Computed properties of TaMn4Au (F-43m)

TaMn4Au was modelled from TaFe4Au (F-43m) by replacing Fe by Mn.

How was it computed?
The geometry is from PBEsol (our DFT code, 420 eV cutoff) under symmetry constraints. Values from the hybrid HSE06 (our DFT code), the machine-learned potential MACE-MPA-0 and r2SCAN (our DFT code) follow a separate relaxation.

Computing times, on virtual CPUs of a shared AMD EPYC server
Method | k-points | One run
PBEsol (our DFT code) | 9×9×9 | 42 s on 1 CPU
r2SCAN (our DFT code) | 9×9×9 | 39 s on 1 CPU
TM (VASP) | 9×9×9 | not given
HSE06 (our DFT code) | 7×7×7 | 58 s on 8 CPUs
MACE-MPA-0 | n/a | under 1 s on 1 CPU
PBEsol+DMFT (w2dynamics) | 16×16×16 | not given
One run is the wall time to compute the 6-atom cell from scratch, at fixed geometry with those k-points, plus any analysis of its bands, orbitals and charges, which differs between methods. DMFT's k-points and times are for primitive cells, which can have fewer atoms, and one run covers its bands and all the iterations of its loop.

The formation energy's elemental references include antiferromagnetic fcc Mn. HSE06 tends to make a metal's bands too wide and its moments too large, so a GGA is often nearer to measurement. The density of states is a broadened average over interpolated bands, and can be 20% or more from the value at the Fermi level itself. Bulk TaMn4Au was computed with parallel spins. At its relaxed geometry under PBEsol, the lower of two antiparallel starts ends within 15 meV per magnetic atom, so the true order is left open.

Where are the atoms?
{"space_group": "F-43m (No. 216)", "abc_angstrom": [6.696, 6.696, 6.696], "angles": [90, 90, 90], "sites": [["Mn", "16e", 0.1226, 0.1226, 0.6226], ["Ta", "4a", 0, 0, 0], ["Au", "4c", 0.25, 0.25, 0.25]]}

What is known of its stability?
At 0 K, r2SCAN finds it unstable, with imaginary vibration at the zone centre (down to 70i cm⁻¹).

What does the calculation predict?
Formation energy (eV/atom): PBEsol gives −0.060, MACE-MPA-0 gives −0.046
Spin moment per atom (μB): PBEsol gives 0.26, HSE06 gives 2.31, r2SCAN gives 2.08
Volume per atom (Å³): PBEsol gives 12.51, MACE-MPA-0 gives 13.11
Bulk modulus (GPa): MACE-MPA-0 gives 178
Density of states at E_F (states/eV per atom): PBEsol gives 1.26, HSE06 gives 0.36, r2SCAN gives 0.47

It has no band gap in PBEsol, and the states at the Fermi level are mainly Mn d. It has none in HSE06 either. Dynamical mean-field theory (PBEsol+DMFT in w2dynamics; U = 6 eV and J = 0.76 eV on Mn d) describes the paramagnet at 600 K. Such results depend on U and J. The paramagnet is a metal whose quasiparticles are damped, so its mass enhancement is rough. It has a mass enhancement of 2.0 and unscreened d moments of up to 0.9 μB.